Monoclinic Hg2Zn4S2TeSe3 from first principles

Hg2Zn4S2TeSe3 was built from HgZn2SSe2 (P3m1; itself made from ZnSe by substitution) by replacing 25% of the Se by Te in an ordered pattern.

How was it computed?
We optimised the atoms and lattice with plane-wave PBEsol in VASP, keeping the symmetry. We then ran the hybrid HSE06 (VASP) on the result.

Computing times, on virtual CPUs of a shared Intel Xeon server
Method | k-points | One run
PBEsol (VASP) | 7×7×7 | 3.6 min on 6 CPUs
r2SCAN (VASP) | 7×7×7 | 9.4 min on 8 CPUs
HSE06 (VASP) | 4×4×4 | 26 min on 16 CPUs
One run is the wall time to compute the 12-atom cell from scratch, at fixed geometry with those k-points, plus any analysis of its bands, orbitals and charges, which differs between methods.

Spin-orbit coupling is left out of the properties listed below, though the crystal holds Hg and Te. The formation energy's elemental references include the S8 molecule.

What does the calculation predict?
Method | Band gap (eV) | Formation energy (eV/atom) | Volume per atom (Å³)
PBEsol | 0.00 | −0.463 | 24.22
HSE06 | 1.01 | n/a | n/a

It has no band gap in PBEsol.

What is known of its stability?
At 0 K, the machine-learned potential MACE-MPA-0 finds no imaginary vibration in a supercell of 24 atoms.

Where are the atoms?
{"space_group": "Cm (No. 8)", "abc_angstrom": [21.379, 4.08, 7.053], "angles": [90, 109.16, 90], "sites": [["S", "2a", 0.5407, 0, 0.8756], ["S", "2a", 0.0401, 0, 0.3713], ["Zn", "2a", 0.0086, 0, 0.0063], ["Zn", "2a", 0.5095, 0, 0.5111], ["Zn", "2a", 0.655, 0, 0.9994], ["Zn", "2a", 0.1551, 0, 0.4781], ["Te", "2a", 0.2021, 0, 0.8679], ["Se", "2a", 0.697, 0, 0.3649], ["Se", "2a", 0.8889, 0, 0.8807], ["Se", "2a", 0.3884, 0, 0.3969], ["Hg", "2a", 0.3382, 0, 0.0081], ["Hg", "2a", 0.8264, 0, 0.4899]]}